Relaxed structures: Ga2PAs

One point defect at a time was put into Ga2PAs: Ga vacancy (next to 3 As and 1 P); As-on-Ga antisite (next to 3 As and 1 P); As interstitial. The perfect cell has 28 atoms. Its lattice was held, and the atoms relaxed.

A neutral Ga vacancy (next to 3 As and 1 P) in Ga2PAs (R3m), 28-atom cell, spin-polarized, relaxed in PBE (VASP):
{"group": "R3", "cell": {"a": 10.522, "c": 19.493}, "sites": [["As", "3a", 0, 0, 0.9814], ["As", "9b", 0.0515, 0.2403, 0.6489], ["As", "9b", 0.1685, 0.7057, 0.985], ["Ga", "3a", 0, 0, 0.8533], ["Ga", "9b", 0.046, 0.2328, 0.5197], ["Ga", "9b", 0.0592, 0.2476, 0.0252], ["Ga", "9b", 0.1387, 0.72, 0.3596], ["Ga", "9b", 0.1442, 0.7139, 0.8566], ["P", "3a", 0, 0, 0.477], ["P", "9b", 0.048, 0.2389, 0.1483], ["P", "9b", 0.1417, 0.7144, 0.4829]]}

A neutral As-on-Ga antisite (next to 3 As and 1 P) in Ga2PAs (R3m), 28-atom cell, relaxed in PBE (VASP):
{"group": "R3", "cell": {"a": 10.522, "c": 19.493}, "sites": [["As", "3a", 0, 0, 0.3615], ["As", "3a", 0, 0, 0.9818], ["As", "9b", 0.0488, 0.2405, 0.6494], ["As", "9b", 0.1361, 0.7163, 0.9786], ["Ga", "3a", 0, 0, 0.8539], ["Ga", "9b", 0.0469, 0.2368, 0.0273], ["Ga", "9b", 0.0486, 0.24, 0.5229], ["Ga", "9b", 0.1424, 0.7153, 0.8522], ["Ga", "9b", 0.1451, 0.7153, 0.3591], ["P", "3a", 0, 0, 0.4938], ["P", "9b", 0.0489, 0.239, 0.1492], ["P", "9b", 0.1441, 0.7156, 0.4811]]}

A neutral As interstitial in Ga2PAs (R3m), 28-atom cell, relaxed in PBE (VASP):
29
Lattice="5.9653 -1.148 -6.4977 1.9884 -5.7401 6.4977 -3.9769 -4.5921 -6.4977" pbc="T T T"
As -0.033 -4.666 -8.953
As 3.9 -4.651 -8.952
As 1.951 -8.038 -8.864
Ga 0.046 -4.603 -6.47
Ga 3.805 -4.488 -6.454
Ga 5.893 -1.258 -6.481
Ga 1.966 -8.034 -6.431
P 3.852 -9.344 -5.724
P -1.955 -5.605 -5.679
P 3.842 -2.234 -5.719
P 1.97 -5.777 -5.646
Ga -0.038 -9.394 -3.446
Ga 3.919 -9.277 -3.368
Ga -2.004 -5.829 -3.296
Ga 1.915 -5.806 -3.271
Ga -0.057 -2.395 -3.311
Ga 3.945 -2.354 -3.336
Ga 5.928 -5.779 -3.121
As -0.041 -7.154 -2.598
As 3.908 -6.982 -2.495
As 1.962 -3.485 -2.425
As -0.098 -5.077 -0.569
Ga -0.07 -7.389 -0.069
Ga 3.871 -6.871 -0.042
Ga 2.085 -3.249 0.069
P 3.931 -4.622 0.714
P 2 -8.116 0.807
P -0.004 -3.689 1.249
As 1.958 -5.851 4.038
